Relaxed structures: TiTaWN3

One point defect at a time was put into TiTaWN3: N vacancy (next to 3 Ti and 3 W); Ti vacancy; O interstitial. The perfect cell has 24 atoms. Its lattice was held, and the atoms relaxed.

A neutral N vacancy (next to 3 Ti and 3 W) in TiTaWN3 (P3m1), 24-atom cell, relaxed in r2SCAN (VASP):
{"group": "P3m1", "cell": {"a": 5.788, "c": 8.495}, "sites": [["N", "1a", 0, 0, 0.3211], ["N", "1a", 0, 0, 0.6716], ["N", "3d", 0.0006, 0.5003, 0.0063], ["N", "3d", 0.0007, 0.5004, 0.6675], ["N", "3d", 0.5017, 0.0034, 0.328], ["Ta", "1c", "2/3", "1/3", 0.5047], ["Ta", "3d", 0.1662, 0.3324, 0.5031], ["Ti", "1c", "2/3", "1/3", 0.8353], ["Ti", "3d", 0.1702, 0.3403, 0.8325], ["W", "1c", "2/3", "1/3", 0.164], ["W", "3d", 0.1678, 0.3355, 0.1626]]}

A neutral N vacancy (next to 3 Ti and 3 W) in TiTaWN3 (P3m1), 24-atom cell, relaxed in PBEsol (VASP):
{"group": "P3m1", "cell": {"a": 5.757, "c": 8.431}, "sites": [["N", "1a", 0, 0, 0.3208], ["N", "1a", 0, 0, 0.6726], ["N", "3d", 0.0003, 0.5001, 0.0047], ["N", "3d", 0.0011, 0.5005, 0.6685], ["N", "3d", 0.5016, 0.0032, 0.3284], ["Ta", "1c", "2/3", "1/3", 0.5048], ["Ta", "3d", 0.1663, 0.3325, 0.5031], ["Ti", "1c", "2/3", "1/3", 0.8352], ["Ti", "3d", 0.17, 0.3399, 0.8329], ["W", "1c", "2/3", "1/3", 0.1637], ["W", "3d", 0.1679, 0.3357, 0.1623]]}

A neutral Ti vacancy in TiTaWN3 (P3m1), 24-atom cell, relaxed in r2SCAN (VASP):
{"group": "P3m1", "cell": {"a": 5.788, "c": 8.495}, "sites": [["N", "1a", 0, 0, 0.3246], ["N", "1a", 0, 0, 0.6719], ["N", "1a", 0, 0, 0.999], ["N", "3d", 0.0098, 0.5049, 0.0099], ["N", "3d", 0.014, 0.507, 0.6655], ["N", "3d", 0.5017, 0.0034, 0.326], ["Ta", "1c", "2/3", "1/3", 0.517], ["Ta", "3d", 0.1675, 0.3351, 0.5029], ["Ti", "3d", 0.1742, 0.3485, 0.831], ["W", "1c", "2/3", "1/3", 0.1563], ["W", "3d", 0.168, 0.336, 0.1639]]}

A neutral Ti vacancy in TiTaWN3 (P3m1), 24-atom cell, relaxed in PBEsol (VASP):
{"group": "P3m1", "cell": {"a": 5.757, "c": 8.431}, "sites": [["N", "1a", 0, 0, 0.3251], ["N", "1a", 0, 0, 0.6724], ["N", "1a", 0, 0, 0.9982], ["N", "3d", 0.0104, 0.5052, 0.0086], ["N", "3d", 0.0148, 0.5074, 0.6663], ["N", "3d", 0.5019, 0.0038, 0.3269], ["Ta", "1c", "2/3", "1/3", 0.5166], ["Ta", "3d", 0.1676, 0.3352, 0.5029], ["Ti", "3d", 0.1732, 0.3464, 0.8312], ["W", "1c", "2/3", "1/3", 0.1556], ["W", "3d", 0.168, 0.336, 0.1636]]}

A neutral O interstitial in TiTaWN3 (P3m1), 24-atom cell, relaxed in r2SCAN (VASP):
25
Lattice="5.7881 0 0 -2.894 5.0126 0 0 0 8.4946" pbc="T T T"
N 1.488 0.907 0.015
N 4.365 0.905 0.006
N 0.013 3.403 0.014
N 2.937 3.415 0.022
W 0.03 0.06 1.358
W 2.901 0.058 1.357
W -1.434 2.547 1.353
W 1.464 2.549 1.375
N 4.359 0.871 2.742
N -0.003 3.379 2.746
N 1.445 0.862 2.765
N 2.899 3.384 2.753
Ta 2.923 0.011 4.202
Ta 4.327 2.518 4.248
Ta 1.414 2.588 4.22
Ta 2.901 4.991 4.231
N 4.319 0.84 5.636
N 2.848 3.323 5.644
N -0.006 3.432 5.611
N 1.541 0.236 5.731
O 0.957 1.481 5.895
Ti 0.017 0.028 7.071
Ti 2.989 0.026 7.083
Ti 4.311 2.544 7.05
Ti 1.512 2.74 7.171

A neutral O interstitial in TiTaWN3 (P3m1), 24-atom cell, relaxed in PBEsol (VASP):
25
Lattice="5.757 0 0 -2.8785 4.9857 0 0 0 8.4315" pbc="T T T"
N 1.481 0.907 0.003
N 4.341 0.901 0.001
N 0.011 3.387 0.01
N 2.917 3.396 0.012
W 0.029 0.063 1.346
W 2.886 0.06 1.345
W -1.428 2.537 1.343
W 1.455 2.54 1.36
N 1.44 0.863 2.746
N 4.338 0.87 2.723
N -0.003 3.363 2.727
N 2.885 3.373 2.735
Ta 2.911 0.013 4.172
Ta 4.305 2.508 4.218
Ta 1.414 2.575 4.185
Ta -2.865 4.974 4.204
N 4.291 0.837 5.606
N 2.833 3.303 5.611
N 0.001 3.407 5.587
N 1.54 0.212 5.698
O 0.939 1.452 5.833
Ti 0.013 0.033 7.017
Ti 2.974 0.023 7.037
Ti -1.462 2.532 7.001
Ti 1.487 2.714 7.11
